Relaxed structures: CoPt2NiSi4

Hydrostatic pressure was applied to CoPt2NiSi4. The atoms and the lattice relaxed at each pressure.

CoPt2NiSi4 (Pm), at 1.5 GPa, relaxed in r2SCAN (VASP):
{"group": "Pm", "cell": {"a": 5.267, "b": 3.445, "c": 5.851, "beta": 90.52}, "sites": [["Co", "1b", 0.4949, 0.5, 0.6948], ["Ni", "1a", 0.5048, 0, 0.3078], ["Pt", "1a", 0.0004, 0, 0.2003], ["Pt", "1b", 0.9976, 0.5, 0.8008], ["Si", "1a", 0.207, 0, 0.5822], ["Si", "1a", 0.6576, 0, 0.9134], ["Si", "1b", 0.3416, 0.5, 0.0778], ["Si", "1b", 0.7962, 0.5, 0.4228]]}

CoPt2NiSi4 (Pm), at 1.5 GPa, relaxed in PBEsol (GPAW):
{"group": "Pm", "cell": {"a": 5.265, "b": 3.444, "c": 5.828, "beta": 90.55}, "sites": [["Co", "1b", 0.4932, 0.5, 0.693], ["Ni", "1a", 0.5064, 0, 0.3092], ["Pt", "1a", 0.0021, 0, 0.1981], ["Pt", "1b", 0.9958, 0.5, 0.8032], ["Si", "1a", 0.2065, 0, 0.5832], ["Si", "1a", 0.6578, 0, 0.911], ["Si", "1b", 0.3415, 0.5, 0.0804], ["Si", "1b", 0.7966, 0.5, 0.4217]]}

CoPt2NiSi4 (Pm), at 1.5 GPa, relaxed in rev-vdW-DF2 (CP2K):
{"group": "Pm", "cell": {"a": 5.308, "b": 3.469, "c": 5.864, "beta": 90.45}, "sites": [["Co", "1b", 0.4951, 0.5, 0.6937], ["Ni", "1a", 0.5048, 0, 0.3097], ["Pt", "1a", 0.0001, 0, 0.199], ["Pt", "1b", 0.9977, 0.5, 0.8017], ["Si", "1a", 0.2075, 0, 0.5834], ["Si", "1a", 0.6593, 0, 0.9103], ["Si", "1b", 0.3401, 0.5, 0.0808], ["Si", "1b", 0.7953, 0.5, 0.4213]]}

CoPt2NiSi4 (Pm), at 3 GPa, relaxed in r2SCAN (VASP):
{"group": "Pm", "cell": {"a": 5.256, "b": 3.436, "c": 5.837, "beta": 90.54}, "sites": [["Co", "1b", 0.4945, 0.5, 0.6944], ["Ni", "1a", 0.5052, 0, 0.3081], ["Pt", "1a", 0.0009, 0, 0.2001], ["Pt", "1b", 0.9972, 0.5, 0.8011], ["Si", "1a", 0.2068, 0, 0.5821], ["Si", "1a", 0.6571, 0, 0.9133], ["Si", "1b", 0.342, 0.5, 0.078], ["Si", "1b", 0.7963, 0.5, 0.4228]]}

CoPt2NiSi4 (Pm), at 3 GPa, relaxed in PBEsol (GPAW):
{"group": "Pm", "cell": {"a": 5.254, "b": 3.435, "c": 5.813, "beta": 90.56}, "sites": [["Co", "1b", 0.4928, 0.5, 0.6927], ["Ni", "1a", 0.5068, 0, 0.3095], ["Pt", "1a", 0.0025, 0, 0.1979], ["Pt", "1b", 0.9954, 0.5, 0.8035], ["Si", "1a", 0.2063, 0, 0.5832], ["Si", "1a", 0.6573, 0, 0.9109], ["Si", "1b", 0.342, 0.5, 0.0806], ["Si", "1b", 0.7968, 0.5, 0.4217]]}

CoPt2NiSi4 (Pm), at 3 GPa, relaxed in rev-vdW-DF2 (CP2K):
{"group": "Pm", "cell": {"a": 5.295, "b": 3.46, "c": 5.849, "beta": 90.47}, "sites": [["Co", "1b", 0.4947, 0.5, 0.6933], ["Ni", "1a", 0.5051, 0, 0.3099], ["Pt", "1a", 0.0005, 0, 0.1988], ["Pt", "1b", 0.9973, 0.5, 0.802], ["Si", "1a", 0.2073, 0, 0.5834], ["Si", "1a", 0.6587, 0, 0.9103], ["Si", "1b", 0.3407, 0.5, 0.0809], ["Si", "1b", 0.7955, 0.5, 0.4214]]}

CoPt2NiSi4 (Pm), at 6 GPa, relaxed in r2SCAN (VASP):
{"group": "Pm", "cell": {"a": 5.235, "b": 3.419, "c": 5.809, "beta": 90.57}, "sites": [["Co", "1b", 0.4938, 0.5, 0.6938], ["Ni", "1a", 0.5059, 0, 0.3087], ["Pt", "1a", 0.0016, 0, 0.1996], ["Pt", "1b", 0.9965, 0.5, 0.8016], ["Si", "1a", 0.2065, 0, 0.5821], ["Si", "1a", 0.6563, 0, 0.9131], ["Si", "1b", 0.3429, 0.5, 0.0784], ["Si", "1b", 0.7965, 0.5, 0.4227]]}

CoPt2NiSi4 (Pm), at 6 GPa, relaxed in PBEsol (GPAW):
{"group": "Pm", "cell": {"a": 5.232, "b": 3.419, "c": 5.785, "beta": 90.59}, "sites": [["Co", "1b", 0.4922, 0.5, 0.692], ["Ni", "1a", 0.5075, 0, 0.31], ["Pt", "1a", 0.0032, 0, 0.1975], ["Pt", "1b", 0.9948, 0.5, 0.804], ["Si", "1a", 0.2059, 0, 0.5832], ["Si", "1a", 0.6565, 0, 0.9107], ["Si", "1b", 0.3429, 0.5, 0.081], ["Si", "1b", 0.7971, 0.5, 0.4217]]}

CoPt2NiSi4 (Pm), at 6 GPa, relaxed in rev-vdW-DF2 (CP2K):
{"group": "Pm", "cell": {"a": 5.272, "b": 3.442, "c": 5.819, "beta": 90.5}, "sites": [["Co", "1b", 0.4939, 0.5, 0.6926], ["Ni", "1a", 0.5059, 0, 0.3102], ["Pt", "1a", 0.0014, 0, 0.1984], ["Pt", "1b", 0.9966, 0.5, 0.8026], ["Si", "1a", 0.207, 0, 0.5833], ["Si", "1a", 0.6577, 0, 0.9102], ["Si", "1b", 0.3418, 0.5, 0.0812], ["Si", "1b", 0.7957, 0.5, 0.4214]]}
